Relaxed structures: Sb

In pure Sb at 0.5 GPa, every Sb atom was replaced by Sn or Bi. Each began in the structure of Sb, and the atoms and the lattice relaxed at 0.5 GPa within its symmetry.

Sn (Pm-3m), at 0.5 GPa, relaxed in PBE (VASP):
{"group": "Pm-3m", "cell": {"a": 3.078}, "sites": [["Sn", "1a", 0, 0, 0]]}

Bi (Pm-3m), at 0.5 GPa, relaxed in PBE (VASP):
{"group": "Pm-3m", "cell": {"a": 3.266}, "sites": [["Bi", "1a", 0, 0, 0]]}
